Relaxed structures: RuNi3Al4

In RuNi3Al4, one Ni atom in 12 (next to 8 Al and 6 Ni) was replaced by Fe, Cu or Pt. All runs used one cell of 32 atoms, in which the atoms and the lattice relaxed.

RuNi3Al4 (P4/mmm), relaxed in r2SCAN:
{"group": "P4/mmm", "cell": {"a": 2.956, "c": 11.16}, "sites": [["Al", "2h", 0.5, 0.5, 0.123], ["Al", "2h", 0.5, 0.5, 0.3728], ["Ni", "1a", 0, 0, 0], ["Ni", "2g", 0, 0, 0.2423], ["Ru", "1b", 0, 0, 0.5]]}

RuNi3Al4 (P4/mmm), relaxed in PBEsol:
{"group": "P4/mmm", "cell": {"a": 2.938, "c": 11.263}, "sites": [["Al", "2h", 0.5, 0.5, 0.1229], ["Al", "2h", 0.5, 0.5, 0.372], ["Ni", "1a", 0, 0, 0], ["Ni", "2g", 0, 0, 0.2435], ["Ru", "1b", 0, 0, 0.5]]}

RuNi3Al4 (P4/mmm), relaxed in HSE06:
{"group": "P4/mmm", "cell": {"a": 2.966, "c": 11.072}, "sites": [["Al", "2h", 0.5, 0.5, 0.1232], ["Al", "2h", 0.5, 0.5, 0.3744], ["Ni", "1a", 0, 0, 0], ["Ni", "2g", 0, 0, 0.2415], ["Ru", "1b", 0, 0, 0.5]]}

RuNi3Al4 (P4/mmm), relaxed in HISS:
{"group": "P4/mmm", "cell": {"a": 2.952, "c": 11.04}, "sites": [["Al", "2h", 0.5, 0.5, 0.1232], ["Al", "2h", 0.5, 0.5, 0.3745], ["Ni", "1a", 0, 0, 0], ["Ni", "2g", 0, 0, 0.2415], ["Ru", "1b", 0, 0, 0.5]]}

Fe substituting for Ni (next to 8 Al and 6 Ni) in RuNi3Al4 (P4/mmm), 1 in 12, spin-polarized, relaxed in r2SCAN:
{"group": "I4/mmm", "cell": {"a": 5.9, "c": 22.422}, "sites": [["Al", "16m", 0.2484, 0.2484, 0.0612], ["Al", "16m", 0.2496, 0.2496, 0.3136], ["Fe", "2a", 0, 0, 0], ["Ni", "2b", 0, 0, 0.5], ["Ni", "4c", 0, 0.5, 0], ["Ni", "4e", 0, 0, 0.1227], ["Ni", "4e", 0, 0, 0.3793], ["Ni", "8g", 0, 0.5, 0.1218], ["Ru", "4d", 0, 0.5, 0.25], ["Ru", "4e", 0, 0, 0.25]]}

Fe substituting for Ni (next to 8 Al and 6 Ni) in RuNi3Al4 (P4/mmm), 1 in 12, spin-polarized, relaxed in PBEsol:
{"group": "I4/mmm", "cell": {"a": 5.885, "c": 22.418}, "sites": [["Al", "16m", 0.2481, 0.2481, 0.0611], ["Al", "16m", 0.2492, 0.2492, 0.3139], ["Fe", "2a", 0, 0, 0], ["Ni", "2b", 0, 0, 0.5], ["Ni", "4c", 0, 0.5, 0], ["Ni", "4e", 0, 0, 0.1223], ["Ni", "4e", 0, 0, 0.3793], ["Ni", "8g", 0, 0.5, 0.122], ["Ru", "4d", 0, 0.5, 0.25], ["Ru", "4e", 0, 0, 0.2496]]}

Fe substituting for Ni (next to 8 Al and 6 Ni) in RuNi3Al4 (P4/mmm), 1 in 12, spin-polarized, relaxed in HSE06:
{"group": "I4/mmm", "cell": {"a": 5.9, "c": 22.453}, "sites": [["Al", "16m", 0.2486, 0.2486, 0.0614], ["Al", "16m", 0.2497, 0.2497, 0.3125], ["Fe", "2a", 0, 0, 0], ["Ni", "2b", 0, 0, 0.5], ["Ni", "4c", 0, 0.5, 0], ["Ni", "4e", 0, 0, 0.1234], ["Ni", "4e", 0, 0, 0.379], ["Ni", "8g", 0, 0.5, 0.122], ["Ru", "4d", 0, 0.5, 0.25], ["Ru", "4e", 0, 0, 0.2501]]}

Fe substituting for Ni (next to 8 Al and 6 Ni) in RuNi3Al4 (P4/mmm), 1 in 12, spin-polarized, relaxed in HISS:
{"group": "I4/mmm", "cell": {"a": 5.871, "c": 22.412}, "sites": [["Al", "16m", 0.2486, 0.2486, 0.0613], ["Al", "16m", 0.2499, 0.2499, 0.3124], ["Fe", "2a", 0, 0, 0], ["Ni", "2b", 0, 0, 0.5], ["Ni", "4c", 0, 0.5, 0], ["Ni", "4e", 0, 0, 0.1236], ["Ni", "4e", 0, 0, 0.3789], ["Ni", "8g", 0, 0.5, 0.122], ["Ru", "4d", 0, 0.5, 0.25], ["Ru", "4e", 0, 0, 0.2502]]}

Cu substituting for Ni (next to 8 Al and 6 Ni) in RuNi3Al4 (P4/mmm), 1 in 12, relaxed in r2SCAN:
{"group": "I4/mmm", "cell": {"a": 5.868, "c": 22.772}, "sites": [["Al", "16m", 0.247, 0.247, 0.4378], ["Al", "16m", 0.2491, 0.2491, 0.1865], ["Cu", "2a", 0, 0, 0], ["Ni", "2b", 0, 0, 0.5], ["Ni", "4c", 0, 0.5, 0], ["Ni", "4e", 0, 0, 0.1225], ["Ni", "4e", 0, 0, 0.3768], ["Ni", "8g", 0, 0.5, 0.1225], ["Ru", "4d", 0, 0.5, 0.25], ["Ru", "4e", 0, 0, 0.2504]]}

Cu substituting for Ni (next to 8 Al and 6 Ni) in RuNi3Al4 (P4/mmm), 1 in 12, relaxed in PBEsol:
{"group": "I4/mmm", "cell": {"a": 5.845, "c": 22.873}, "sites": [["Al", "16m", 0.2469, 0.2469, 0.4377], ["Al", "16m", 0.2492, 0.2492, 0.1861], ["Cu", "2a", 0, 0, 0], ["Ni", "2b", 0, 0, 0.5], ["Ni", "4c", 0, 0.5, 0], ["Ni", "4e", 0, 0, 0.1225], ["Ni", "4e", 0, 0, 0.3763], ["Ni", "8g", 0, 0.5, 0.1227], ["Ru", "4d", 0, 0.5, 0.25], ["Ru", "4e", 0, 0, 0.2503]]}

Cu substituting for Ni (next to 8 Al and 6 Ni) in RuNi3Al4 (P4/mmm), 1 in 12, relaxed in HSE06:
{"group": "I4/mmm", "cell": {"a": 5.882, "c": 22.68}, "sites": [["Al", "16m", 0.2466, 0.2466, 0.4375], ["Al", "16m", 0.2487, 0.2487, 0.1877], ["Cu", "2a", 0, 0, 0], ["Ni", "2b", 0, 0, 0.5], ["Ni", "4c", 0, 0.5, 0], ["Ni", "4e", 0, 0, 0.1228], ["Ni", "4e", 0, 0, 0.3768], ["Ni", "8g", 0, 0.5, 0.1226], ["Ru", "4d", 0, 0.5, 0.25], ["Ru", "4e", 0, 0, 0.2507]]}

Cu substituting for Ni (next to 8 Al and 6 Ni) in RuNi3Al4 (P4/mmm), 1 in 12, relaxed in HISS:
{"group": "I4/mmm", "cell": {"a": 5.853, "c": 22.634}, "sites": [["Al", "16m", 0.2465, 0.2465, 0.4374], ["Al", "16m", 0.2487, 0.2487, 0.1878], ["Cu", "2a", 0, 0, 0], ["Ni", "2b", 0, 0, 0.5], ["Ni", "4c", 0, 0.5, 0], ["Ni", "4e", 0, 0, 0.123], ["Ni", "4e", 0, 0, 0.3767], ["Ni", "8g", 0, 0.5, 0.1227], ["Ru", "4d", 0, 0.5, 0.25], ["Ru", "4e", 0, 0, 0.2507]]}

Pt substituting for Ni (next to 8 Al and 6 Ni) in RuNi3Al4 (P4/mmm), 1 in 12, relaxed in r2SCAN:
{"group": "I4/mmm", "cell": {"a": 5.943, "c": 22.396}, "sites": [["Al", "16m", 0.244, 0.244, 0.437], ["Al", "16m", 0.2497, 0.2497, 0.187], ["Ni", "2b", 0, 0, 0.5], ["Ni", "4c", 0, 0.5, 0], ["Ni", "4e", 0, 0, 0.1219], ["Ni", "4e", 0, 0, 0.3768], ["Ni", "8g", 0, 0.5, 0.1217], ["Pt", "2a", 0, 0, 0], ["Ru", "4d", 0, 0.5, 0.25], ["Ru", "4e", 0, 0, 0.2497]]}

Pt substituting for Ni (next to 8 Al and 6 Ni) in RuNi3Al4 (P4/mmm), 1 in 12, relaxed in PBEsol:
{"group": "I4/mmm", "cell": {"a": 5.927, "c": 22.447}, "sites": [["Al", "16m", 0.2438, 0.2438, 0.437], ["Al", "16m", 0.2497, 0.2497, 0.1868], ["Ni", "2b", 0, 0, 0.5], ["Ni", "4c", 0, 0.5, 0], ["Ni", "4e", 0, 0, 0.1219], ["Ni", "4e", 0, 0, 0.3762], ["Ni", "8g", 0, 0.5, 0.122], ["Pt", "2a", 0, 0, 0], ["Ru", "4d", 0, 0.5, 0.25], ["Ru", "4e", 0, 0, 0.2497]]}

Pt substituting for Ni (next to 8 Al and 6 Ni) in RuNi3Al4 (P4/mmm), 1 in 12, relaxed in HSE06:
{"group": "I4/mmm", "cell": {"a": 5.958, "c": 22.252}, "sites": [["Al", "16m", 0.2445, 0.2445, 0.4369], ["Al", "16m", 0.2497, 0.2497, 0.1877], ["Ni", "2b", 0, 0, 0.5], ["Ni", "4c", 0, 0.5, 0], ["Ni", "4e", 0, 0, 0.1219], ["Ni", "4e", 0, 0, 0.3777], ["Ni", "8g", 0, 0.5, 0.1214], ["Pt", "2a", 0, 0, 0], ["Ru", "4d", 0, 0.5, 0.25], ["Ru", "4e", 0, 0, 0.2499]]}

Pt substituting for Ni (next to 8 Al and 6 Ni) in RuNi3Al4 (P4/mmm), 1 in 12, relaxed in HISS:
{"group": "I4/mmm", "cell": {"a": 5.931, "c": 22.189}, "sites": [["Al", "16m", 0.2444, 0.2444, 0.4369], ["Al", "16m", 0.2497, 0.2497, 0.1878], ["Ni", "2b", 0, 0, 0.5], ["Ni", "4c", 0, 0.5, 0], ["Ni", "4e", 0, 0, 0.1218], ["Ni", "4e", 0, 0, 0.3777], ["Ni", "8g", 0, 0.5, 0.1214], ["Pt", "2a", 0, 0, 0], ["Ru", "4d", 0, 0.5, 0.25], ["Ru", "4e", 0, 0, 0.2499]]}
